Relaxed structures: C20H12F2N4O4

Biaxial strain was applied to C20H12F2N4O4 in the (100) plane. Positive strain is tensile. Indices refer to the conventional cell of the ordered crystal (C2/c). The atoms and the rest of the lattice relaxed, so that the only stress is the imposed one.

C20H12F2N4O4 (C2/c), relaxed in rVV10:
{"group": "C2/c", "cell": {"a": 10.233, "b": 9.594, "c": 17.187, "beta": 98.77}, "sites": [["C", "8f", 0.0118, 0.1523, 0.7107], ["C", "8f", 0.0272, 0.3926, 0.7143], ["C", "8f", 0.0773, 0.4728, 0.0975], ["C", "8f", 0.0802, 0.4821, 0.1791], ["C", "8f", 0.1259, 0.3533, 0.0656], ["C", "8f", 0.175, 0.2454, 0.116], ["C", "8f", 0.1765, 0.2629, 0.1965], ["C", "8f", 0.1816, 0.2024, 0.4243], ["C", "8f", 0.1897, 0.1159, 0.4937], ["C", "8f", 0.2448, 0.3459, 0.4341], ["F", "8f", 0.1322, 0.0124, 0.9831], ["H", "8f", 0.0126, 0.0558, 0.6771], ["H", "8f", 0.0375, 0.4401, 0.561], ["H", "8f", 0.125, 0.3432, 0.0024], ["H", "8f", 0.1815, 0.3927, 0.3186], ["H", "8f", 0.2105, 0.1484, 0.0944], ["H", "8f", 0.2135, 0.1819, 0.2385], ["N", "8f", 0.0366, 0.2714, 0.6755], ["N", "8f", 0.1327, 0.3789, 0.2279], ["O", "8f", 0.1265, 0.165, 0.3585], ["O", "8f", 0.2332, 0.4306, 0.373]]}

C20H12F2N4O4 (C2/c), +0.5% biaxial strain in the (100) plane, relaxed in rVV10:
{"group": "C2/c", "cell": {"a": 10.202, "b": 9.645, "c": 17.257, "beta": 99.02}, "sites": [["C", "8f", 0.0116, 0.1555, 0.7109], ["C", "8f", 0.0271, 0.3947, 0.7144], ["C", "8f", 0.077, 0.4715, 0.0979], ["C", "8f", 0.0802, 0.4807, 0.1793], ["C", "8f", 0.1253, 0.3525, 0.0662], ["C", "8f", 0.174, 0.2447, 0.1163], ["C", "8f", 0.1759, 0.2622, 0.1966], ["C", "8f", 0.1823, 0.2023, 0.4243], ["C", "8f", 0.19, 0.1164, 0.4935], ["C", "8f", 0.2453, 0.345, 0.4342], ["F", "8f", 0.1327, 0.0114, 0.9829], ["H", "8f", 0.0127, 0.0595, 0.6775], ["H", "8f", 0.0372, 0.4418, 0.5616], ["H", "8f", 0.1244, 0.3425, 0.0032], ["H", "8f", 0.1827, 0.3912, 0.3193], ["H", "8f", 0.209, 0.148, 0.0948], ["H", "8f", 0.2124, 0.1812, 0.2385], ["N", "8f", 0.0364, 0.2741, 0.6757], ["N", "8f", 0.1326, 0.3778, 0.2279], ["O", "8f", 0.1277, 0.1646, 0.3585], ["O", "8f", 0.2345, 0.429, 0.3732]]}

C20H12F2N4O4 (C2/c), +1% biaxial strain in the (100) plane, relaxed in rVV10:
{"group": "C2/c", "cell": {"a": 10.12, "b": 9.693, "c": 17.346, "beta": 99.58}, "sites": [["C", "8f", 0.0101, 0.1623, 0.7108], ["C", "8f", 0.0263, 0.4002, 0.7144], ["C", "8f", 0.0747, 0.4668, 0.0983], ["C", "8f", 0.0792, 0.4758, 0.1794], ["C", "8f", 0.1226, 0.3484, 0.0666], ["C", "8f", 0.1722, 0.2409, 0.1164], ["C", "8f", 0.1756, 0.2581, 0.1964], ["C", "8f", 0.1846, 0.2003, 0.4241], ["C", "8f", 0.1909, 0.1163, 0.4935], ["C", "8f", 0.2466, 0.3432, 0.4339], ["F", "8f", 0.1345, 0.0116, 0.9828], ["H", "8f", 0.0094, 0.0669, 0.6774], ["H", "8f", 0.0342, 0.4466, 0.5622], ["H", "8f", 0.1205, 0.3386, 0.0038], ["H", "8f", 0.1849, 0.3869, 0.3187], ["H", "8f", 0.2069, 0.1447, 0.0948], ["H", "8f", 0.2132, 0.1776, 0.2381], ["N", "8f", 0.034, 0.2803, 0.6757], ["N", "8f", 0.1328, 0.3732, 0.2278], ["O", "8f", 0.1321, 0.1609, 0.3582], ["O", "8f", 0.2373, 0.4252, 0.3726]]}

C20H12F2N4O4 (C2/c), +1.5% biaxial strain in the (100) plane, relaxed in rVV10:
{"group": "C2/c", "cell": {"a": 10.079, "b": 9.741, "c": 17.431, "beta": 99.97}, "sites": [["C", "8f", 0.0094, 0.1667, 0.711], ["C", "8f", 0.0259, 0.4035, 0.7145], ["C", "8f", 0.0734, 0.4645, 0.0988], ["C", "8f", 0.0786, 0.4732, 0.1796], ["C", "8f", 0.1208, 0.3465, 0.0671], ["C", "8f", 0.1708, 0.2393, 0.1167], ["C", "8f", 0.175, 0.2564, 0.1965], ["C", "8f", 0.1861, 0.1994, 0.4241], ["C", "8f", 0.1914, 0.1166, 0.4934], ["C", "8f", 0.2474, 0.3421, 0.434], ["F", "8f", 0.1355, 0.0111, 0.9826], ["H", "8f", 0.0082, 0.0717, 0.6776], ["H", "8f", 0.0325, 0.4492, 0.5629], ["H", "8f", 0.1181, 0.3368, 0.0045], ["H", "8f", 0.1866, 0.3846, 0.319], ["H", "8f", 0.205, 0.1434, 0.0951], ["H", "8f", 0.2131, 0.1761, 0.2379], ["N", "8f", 0.0328, 0.2841, 0.6759], ["N", "8f", 0.1328, 0.371, 0.2278], ["O", "8f", 0.1346, 0.1592, 0.3583], ["O", "8f", 0.2392, 0.423, 0.3726]]}

C20H12F2N4O4 (C2/c), +1.5% biaxial strain in the (100) plane, other dimensions held, relaxed in rVV10:
{"group": "C2/c", "cell": {"a": 10.234, "b": 9.741, "c": 17.441, "beta": 98.88}, "sites": [["C", "8f", 0.0113, 0.1639, 0.7113], ["C", "8f", 0.0268, 0.4006, 0.7147], ["C", "8f", 0.0736, 0.4656, 0.0992], ["C", "8f", 0.079, 0.4756, 0.1799], ["C", "8f", 0.1212, 0.3476, 0.0677], ["C", "8f", 0.1716, 0.2417, 0.1174], ["C", "8f", 0.1757, 0.2601, 0.197], ["C", "8f", 0.1856, 0.2006, 0.4249], ["C", "8f", 0.1925, 0.1165, 0.4939], ["C", "8f", 0.2461, 0.3431, 0.4344], ["F", "8f", 0.137, 0.0108, 0.9836], ["H", "8f", 0.0123, 0.0688, 0.6782], ["H", "8f", 0.0324, 0.4491, 0.5633], ["H", "8f", 0.1182, 0.3369, 0.0052], ["H", "8f", 0.1856, 0.3871, 0.3207], ["H", "8f", 0.2064, 0.146, 0.0959], ["H", "8f", 0.214, 0.1806, 0.2384], ["N", "8f", 0.0358, 0.2812, 0.6763], ["N", "8f", 0.1329, 0.3746, 0.2282], ["O", "8f", 0.1337, 0.1616, 0.3598], ["O", "8f", 0.2367, 0.4251, 0.3734]]}
